Relaxed structures: C26H34N4

Hydrostatic pressure was applied to C26H34N4. The atoms and the lattice relaxed at each pressure.

C26H34N4 (P-1), relaxed in HSE06+D3 (VASP):
{"group": "P-1", "cell": {"a": 5.226, "b": 8.185, "c": 12.238, "alpha": 80.25, "beta": 88.07, "gamma": 89.33}, "sites": [["C", "2i", 0.0266, 0.1711, 0.1045], ["C", "2i", 0.037, 0.7108, 0.8273], ["C", "2i", 0.0928, 0.4346, 0.16], ["C", "2i", 0.1483, 0.2201, 0.4625], ["C", "2i", 0.2172, 0.2029, 0.0255], ["C", "2i", 0.2695, 0.3746, 0.6013], ["C", "2i", 0.2979, 0.472, 0.0803], ["C", "2i", 0.3203, 0.082, 0.6331], ["C", "2i", 0.3625, 0.3515, 0.0108], ["C", "2i", 0.3694, 0.7523, 0.1374], ["C", "2i", 0.436, 0.6204, 0.0688], ["C", "2i", 0.4582, 0.3871, 0.6903], ["C", "2i", 0.492, 0.9054, 0.2774], ["H", "2i", 0.0371, 0.5248, 0.2114], ["H", "2i", 0.0535, 0.7885, 0.5074], ["H", "2i", 0.0729, 0.3688, 0.638], ["H", "2i", 0.0766, 0.9448, 0.8848], ["H", "2i", 0.1271, 0.0602, 0.6719], ["H", "2i", 0.1671, 0.3291, 0.398], ["H", "2i", 0.1711, 0.7386, 0.1702], ["H", "2i", 0.1918, 0.7351, 0.7657], ["H", "2i", 0.1926, 0.1112, 0.4247], ["H", "2i", 0.259, 0.1145, 0.9711], ["H", "2i", 0.2809, 0.4864, 0.5384], ["H", "2i", 0.2957, 0.8999, 0.3142], ["H", "2i", 0.349, 0.5933, 0.3491], ["H", "2i", 0.3694, 0.9754, 0.5932], ["H", "2i", 0.3726, 0.8727, 0.0832], ["H", "2i", 0.4124, 0.4945, 0.7295], ["H", "2i", 0.4986, 0.9832, 0.786], ["N", "2i", 0.3244, 0.2307, 0.5496], ["N", "2i", 0.4528, 0.2389, 0.7742]]}

C26H34N4 (P-1), relaxed in rVV10 (our DFT code):
{"group": "P-1", "cell": {"a": 5.199, "b": 8.106, "c": 12.238, "alpha": 79.73, "beta": 87.72, "gamma": 89.17}, "sites": [["C", "2i", 0.0117, 0.1699, 0.1075], ["C", "2i", 0.0506, 0.7094, 0.8246], ["C", "2i", 0.0838, 0.438, 0.1614], ["C", "2i", 0.1505, 0.2207, 0.4574], ["C", "2i", 0.2062, 0.2006, 0.0273], ["C", "2i", 0.2717, 0.3761, 0.5978], ["C", "2i", 0.2931, 0.4739, 0.0811], ["C", "2i", 0.3196, 0.0764, 0.6305], ["C", "2i", 0.3567, 0.3501, 0.0116], ["C", "2i", 0.371, 0.7587, 0.1362], ["C", "2i", 0.4368, 0.6235, 0.0683], ["C", "2i", 0.4588, 0.3865, 0.6889], ["C", "2i", 0.4937, 0.913, 0.2781], ["H", "2i", 0.0289, 0.5302, 0.2127], ["H", "2i", 0.0539, 0.7868, 0.5118], ["H", "2i", 0.0713, 0.3696, 0.634], ["H", "2i", 0.0942, 0.9475, 0.8805], ["H", "2i", 0.1218, 0.0562, 0.6684], ["H", "2i", 0.1704, 0.7465, 0.1701], ["H", "2i", 0.1715, 0.3322, 0.3922], ["H", "2i", 0.1941, 0.1097, 0.4199], ["H", "2i", 0.2073, 0.7332, 0.7619], ["H", "2i", 0.2464, 0.1102, 0.9731], ["H", "2i", 0.2852, 0.4905, 0.5344], ["H", "2i", 0.2933, 0.907, 0.314], ["H", "2i", 0.3437, 0.5954, 0.3495], ["H", "2i", 0.3689, 0.9682, 0.5905], ["H", "2i", 0.3778, 0.8816, 0.0813], ["H", "2i", 0.4127, 0.4956, 0.7281], ["H", "2i", 0.4945, 0.9731, 0.7859], ["N", "2i", 0.3294, 0.2296, 0.5455], ["N", "2i", 0.4477, 0.2339, 0.7743]]}

C26H34N4 (P-1), at 1 GPa, relaxed in HSE06+D3 (VASP):
{"group": "P-1", "cell": {"a": 5.078, "b": 8.021, "c": 12.083, "alpha": 79.6, "beta": 87.64, "gamma": 89.2}, "sites": [["C", "2i", 0.0084, 0.1678, 0.11], ["C", "2i", 0.0554, 0.7106, 0.8221], ["C", "2i", 0.0801, 0.437, 0.163], ["C", "2i", 0.1457, 0.2228, 0.4569], ["C", "2i", 0.2043, 0.1987, 0.0292], ["C", "2i", 0.2672, 0.3766, 0.5979], ["C", "2i", 0.2921, 0.473, 0.0818], ["C", "2i", 0.3224, 0.0782, 0.6288], ["C", "2i", 0.356, 0.3494, 0.0125], ["C", "2i", 0.3686, 0.7588, 0.1367], ["C", "2i", 0.4359, 0.6237, 0.0685], ["C", "2i", 0.4575, 0.3871, 0.6888], ["C", "2i", 0.4879, 0.9106, 0.2799], ["H", "2i", 0.0239, 0.5303, 0.2137], ["H", "2i", 0.0616, 0.7864, 0.5117], ["H", "2i", 0.064, 0.3686, 0.6346], ["H", "2i", 0.0989, 0.9501, 0.8774], ["H", "2i", 0.123, 0.0542, 0.6677], ["H", "2i", 0.1631, 0.7472, 0.1691], ["H", "2i", 0.1641, 0.3351, 0.3915], ["H", "2i", 0.1905, 0.1127, 0.4181], ["H", "2i", 0.2147, 0.7342, 0.759], ["H", "2i", 0.2452, 0.1082, 0.9747], ["H", "2i", 0.2785, 0.4927, 0.535], ["H", "2i", 0.2849, 0.9015, 0.3165], ["H", "2i", 0.3431, 0.5923, 0.3505], ["H", "2i", 0.3745, 0.9705, 0.588], ["H", "2i", 0.3765, 0.8817, 0.0809], ["H", "2i", 0.4099, 0.496, 0.7285], ["H", "2i", 0.4954, 0.0263, 0.2164], ["N", "2i", 0.327, 0.2319, 0.5446], ["N", "2i", 0.4505, 0.234, 0.7736]]}

C26H34N4 (P-1), at 2 GPa, relaxed in rVV10 (our DFT code):
{"group": "P-1", "cell": {"a": 4.971, "b": 7.888, "c": 11.993, "alpha": 78.46, "beta": 87.34, "gamma": 89.21}, "sites": [["C", "2i", 0.0172, 0.8368, 0.8861], ["C", "2i", 0.0633, 0.4383, 0.1654], ["C", "2i", 0.0797, 0.7129, 0.818], ["C", "2i", 0.1404, 0.2237, 0.4508], ["C", "2i", 0.1862, 0.1946, 0.0311], ["C", "2i", 0.2669, 0.379, 0.5933], ["C", "2i", 0.2831, 0.4739, 0.083], ["C", "2i", 0.3268, 0.0709, 0.6254], ["C", "2i", 0.3472, 0.3469, 0.0137], ["C", "2i", 0.3661, 0.7665, 0.1345], ["C", "2i", 0.4354, 0.6271, 0.0679], ["C", "2i", 0.4609, 0.388, 0.6859], ["C", "2i", 0.4789, 0.9184, 0.282], ["H", "2i", 0.0079, 0.5341, 0.216], ["H", "2i", 0.0582, 0.3669, 0.6315], ["H", "2i", 0.0719, 0.7849, 0.5153], ["H", "2i", 0.1216, 0.0456, 0.6652], ["H", "2i", 0.1292, 0.9575, 0.8719], ["H", "2i", 0.1544, 0.7563, 0.1676], ["H", "2i", 0.1601, 0.3393, 0.3832], ["H", "2i", 0.1833, 0.1104, 0.4128], ["H", "2i", 0.2251, 0.1029, 0.9759], ["H", "2i", 0.244, 0.7368, 0.7535], ["H", "2i", 0.2703, 0.9036, 0.3198], ["H", "2i", 0.2761, 0.4997, 0.5293], ["H", "2i", 0.3328, 0.5921, 0.3534], ["H", "2i", 0.3795, 0.893, 0.0767], ["H", "2i", 0.3805, 0.9619, 0.5839], ["H", "2i", 0.4131, 0.4986, 0.7261], ["H", "2i", 0.4818, 0.0389, 0.2176], ["N", "2i", 0.3316, 0.2317, 0.5386], ["N", "2i", 0.4494, 0.2279, 0.7731]]}

C26H34N4 (P-1), at 2 GPa, relaxed in r2SCAN+D3(BJ) (our DFT code):
{"group": "P-1", "cell": {"a": 4.955, "b": 7.857, "c": 11.91, "alpha": 78.32, "beta": 87.47, "gamma": 89.37}, "sites": [["C", "2i", 0.0165, 0.8364, 0.8861], ["C", "2i", 0.0652, 0.438, 0.1655], ["C", "2i", 0.0775, 0.7131, 0.8177], ["C", "2i", 0.1411, 0.2233, 0.4522], ["C", "2i", 0.1853, 0.1956, 0.0308], ["C", "2i", 0.267, 0.3779, 0.5939], ["C", "2i", 0.2834, 0.4741, 0.0828], ["C", "2i", 0.3284, 0.072, 0.6259], ["C", "2i", 0.3468, 0.3474, 0.0136], ["C", "2i", 0.3684, 0.7661, 0.1342], ["C", "2i", 0.4364, 0.6267, 0.0679], ["C", "2i", 0.4594, 0.387, 0.687], ["C", "2i", 0.4797, 0.9171, 0.2809], ["H", "2i", 0.011, 0.5332, 0.2163], ["H", "2i", 0.059, 0.3643, 0.6316], ["H", "2i", 0.0694, 0.7873, 0.5131], ["H", "2i", 0.1237, 0.0465, 0.6652], ["H", "2i", 0.1286, 0.9567, 0.8717], ["H", "2i", 0.1575, 0.3393, 0.3849], ["H", "2i", 0.158, 0.7552, 0.1677], ["H", "2i", 0.1847, 0.1111, 0.4138], ["H", "2i", 0.2232, 0.1047, 0.9753], ["H", "2i", 0.24, 0.7377, 0.7527], ["H", "2i", 0.2718, 0.9005, 0.3183], ["H", "2i", 0.2757, 0.4985, 0.5298], ["H", "2i", 0.3348, 0.5932, 0.3519], ["H", "2i", 0.3807, 0.892, 0.0758], ["H", "2i", 0.3826, 0.9634, 0.5847], ["H", "2i", 0.4118, 0.4974, 0.7267], ["H", "2i", 0.482, 0.0375, 0.2165], ["N", "2i", 0.3331, 0.2321, 0.5392], ["N", "2i", 0.4468, 0.2276, 0.7741]]}

C26H34N4 (P-1), at 3 GPa, relaxed in HSE06+D3 (VASP):
{"group": "P-1", "cell": {"a": 4.891, "b": 7.821, "c": 11.863, "alpha": 78.51, "beta": 87.15, "gamma": 89.23}, "sites": [["C", "2i", 0.0193, 0.8376, 0.8851], ["C", "2i", 0.0618, 0.4372, 0.1669], ["C", "2i", 0.0825, 0.7136, 0.8164], ["C", "2i", 0.139, 0.2241, 0.4515], ["C", "2i", 0.1851, 0.194, 0.0317], ["C", "2i", 0.2662, 0.3783, 0.5938], ["C", "2i", 0.2823, 0.4734, 0.0835], ["C", "2i", 0.3297, 0.0722, 0.6247], ["C", "2i", 0.3472, 0.3467, 0.014], ["C", "2i", 0.3644, 0.7662, 0.1352], ["C", "2i", 0.4348, 0.6269, 0.0684], ["C", "2i", 0.4618, 0.3874, 0.6862], ["C", "2i", 0.4747, 0.9167, 0.283], ["H", "2i", 0.0062, 0.5335, 0.2175], ["H", "2i", 0.0559, 0.3661, 0.6322], ["H", "2i", 0.0753, 0.786, 0.5148], ["H", "2i", 0.1237, 0.0454, 0.6654], ["H", "2i", 0.1331, 0.9581, 0.8709], ["H", "2i", 0.15, 0.7558, 0.1677], ["H", "2i", 0.1573, 0.3403, 0.384], ["H", "2i", 0.184, 0.1117, 0.4124], ["H", "2i", 0.2246, 0.1027, 0.9759], ["H", "2i", 0.2485, 0.7375, 0.7516], ["H", "2i", 0.2648, 0.901, 0.3215], ["H", "2i", 0.2757, 0.4995, 0.53], ["H", "2i", 0.331, 0.5913, 0.354], ["H", "2i", 0.378, 0.8925, 0.077], ["H", "2i", 0.3849, 0.9634, 0.583], ["H", "2i", 0.4127, 0.4978, 0.7267], ["H", "2i", 0.4762, 0.0377, 0.2188], ["N", "2i", 0.331, 0.2324, 0.5388], ["N", "2i", 0.4524, 0.2279, 0.7726]]}
